Relaxed structures: Ca3Pd9B2Sn

In Ca3Pd9B2Sn, one Ca atom in 6 (12-fold site) was replaced by Na, Zr or Cd. All runs used one cell of 30 atoms, in which the atoms and the lattice relaxed.

Ca3Pd9B2Sn (P-3m1), relaxed in r2SCAN (VASP):
{"group": "P-3m1", "cell": {"a": 5.826, "c": 9.095}, "sites": [["B", "2d", "1/3", "2/3", 0.8572], ["Ca", "1a", 0, 0, 0], ["Ca", "2d", "1/3", "2/3", 0.3641], ["Pd", "3e", 0, 0.5, 0], ["Pd", "6i", 0.1649, 0.3298, 0.7291], ["Sn", "1b", 0, 0, 0.5]]}

Ca3Pd9B2Sn (P-3m1), relaxed in PBEsol (VASP):
{"group": "P-3m1", "cell": {"a": 5.785, "c": 9.012}, "sites": [["B", "2d", "1/3", "2/3", 0.8573], ["Ca", "1a", 0, 0, 0], ["Ca", "2d", "1/3", "2/3", 0.3588], ["Pd", "3e", 0, 0.5, 0], ["Pd", "6i", 0.1642, 0.3284, 0.7299], ["Sn", "1b", 0, 0, 0.5]]}

Na substituting for Ca (12-fold site) in Ca3Pd9B2Sn (P-3m1), 1 in 6, relaxed in r2SCAN (VASP):
{"group": "P-3m1", "cell": {"a": 5.816, "c": 18.087}, "sites": [["B", "2d", "1/3", "2/3", 0.428], ["B", "2d", "1/3", "2/3", 0.9295], ["Ca", "1b", 0, 0, 0.5], ["Ca", "2d", "1/3", "2/3", 0.1749], ["Ca", "2d", "1/3", "2/3", 0.6888], ["Na", "1a", 0, 0, 0], ["Pd", "3e", 0, 0.5, 0], ["Pd", "3f", 0, 0.5, 0.5], ["Pd", "6i", 0.1636, 0.3271, 0.8666], ["Pd", "6i", 0.1647, 0.3294, 0.3638], ["Sn", "2c", 0, 0, 0.2487]]}

Na substituting for Ca (12-fold site) in Ca3Pd9B2Sn (P-3m1), 1 in 6, relaxed in PBEsol (VASP):
{"group": "P-3m1", "cell": {"a": 5.776, "c": 17.93}, "sites": [["B", "2d", "1/3", "2/3", 0.4281], ["B", "2d", "1/3", "2/3", 0.9294], ["Ca", "1b", 0, 0, 0.5], ["Ca", "2d", "1/3", "2/3", 0.1727], ["Ca", "2d", "1/3", "2/3", 0.6862], ["Na", "1a", 0, 0, 0], ["Pd", "3e", 0, 0.5, 0], ["Pd", "3f", 0, 0.5, 0.5], ["Pd", "6i", 0.1631, 0.3261, 0.8667], ["Pd", "6i", 0.164, 0.328, 0.3643], ["Sn", "2c", 0, 0, 0.2488]]}

Zr substituting for Ca (12-fold site) in Ca3Pd9B2Sn (P-3m1), 1 in 6, relaxed in r2SCAN (VASP):
{"group": "P-3m1", "cell": {"a": 5.833, "c": 18.078}, "sites": [["B", "2d", "1/3", "2/3", 0.4281], ["B", "2d", "1/3", "2/3", 0.9278], ["Ca", "1b", 0, 0, 0.5], ["Ca", "2d", "1/3", "2/3", 0.1901], ["Ca", "2d", "1/3", "2/3", 0.6729], ["Pd", "3e", 0, 0.5, 0], ["Pd", "3f", 0, 0.5, 0.5], ["Pd", "6i", 0.1601, 0.3201, 0.8707], ["Pd", "6i", 0.1653, 0.3307, 0.3635], ["Sn", "2c", 0, 0, 0.2482], ["Zr", "1a", 0, 0, 0]]}

Zr substituting for Ca (12-fold site) in Ca3Pd9B2Sn (P-3m1), 1 in 6, relaxed in PBEsol (VASP):
{"group": "P-3m1", "cell": {"a": 5.783, "c": 17.958}, "sites": [["B", "2d", "1/3", "2/3", 0.4282], ["B", "2d", "1/3", "2/3", 0.928], ["Ca", "1b", 0, 0, 0.5], ["Ca", "2d", "1/3", "2/3", 0.1886], ["Ca", "2d", "1/3", "2/3", 0.6716], ["Pd", "3e", 0, 0.5, 0], ["Pd", "3f", 0, 0.5, 0.5], ["Pd", "6i", 0.16, 0.32, 0.8703], ["Pd", "6i", 0.1647, 0.3295, 0.3638], ["Sn", "2c", 0, 0, 0.2485], ["Zr", "1a", 0, 0, 0]]}

Cd substituting for Ca (12-fold site) in Ca3Pd9B2Sn (P-3m1), 1 in 6, relaxed in r2SCAN (VASP):
{"group": "P-3m1", "cell": {"a": 5.81, "c": 18.127}, "sites": [["B", "2d", "1/3", "2/3", 0.4282], ["B", "2d", "1/3", "2/3", 0.9289], ["Ca", "1b", 0, 0, 0.5], ["Ca", "2d", "1/3", "2/3", 0.1813], ["Ca", "2d", "1/3", "2/3", 0.6859], ["Cd", "1a", 0, 0, 0], ["Pd", "3e", 0, 0.5, 0], ["Pd", "3f", 0, 0.5, 0.5], ["Pd", "6i", 0.1629, 0.3257, 0.8676], ["Pd", "6i", 0.1648, 0.3297, 0.3637], ["Sn", "2c", 0, 0, 0.2486]]}

Cd substituting for Ca (12-fold site) in Ca3Pd9B2Sn (P-3m1), 1 in 6, relaxed in PBEsol (VASP):
{"group": "P-3m1", "cell": {"a": 5.768, "c": 17.971}, "sites": [["B", "2d", "1/3", "2/3", 0.4282], ["B", "2d", "1/3", "2/3", 0.9289], ["Ca", "1b", 0, 0, 0.5], ["Ca", "2d", "1/3", "2/3", 0.1792], ["Ca", "2d", "1/3", "2/3", 0.6832], ["Cd", "1a", 0, 0, 0], ["Pd", "3e", 0, 0.5, 0], ["Pd", "3f", 0, 0.5, 0.5], ["Pd", "6i", 0.1622, 0.3245, 0.8679], ["Pd", "6i", 0.1641, 0.3283, 0.3642], ["Sn", "2c", 0, 0, 0.2486]]}
